Relaxed structures: WMoTe4

Sheets with different numbers of (001) layers were taken from layered WMoTe4, stacked as in the bulk. Indices refer to the conventional cell of the ordered crystal (Pm). Each sheet stands free in vacuum, and its atoms and in-plane lattice relaxed.

WMoTe4 (Pm), relaxed in PBE+D3(BJ) (VASP):
{"group": "Pm", "cell": {"a": 6.296, "b": 3.484, "c": 13.414, "beta": 93.78}, "sites": [["Mo", "1a", 0.1804, 0, 0.0085], ["Mo", "1b", 0.3216, 0.5, 0.5071], ["Te", "1a", 0.0561, 0, 0.393], ["Te", "1a", 0.4412, 0, 0.6548], ["Te", "1a", 0.5885, 0, 0.1065], ["Te", "1a", 0.9035, 0, 0.8446], ["Te", "1b", 0.0956, 0.5, 0.1555], ["Te", "1b", 0.4118, 0.5, 0.8934], ["Te", "1b", 0.5595, 0.5, 0.3451], ["Te", "1b", 0.9437, 0.5, 0.6067], ["W", "1a", 0.678, 0, 0.493], ["W", "1b", 0.8198, 0.5, 0.9917]]}
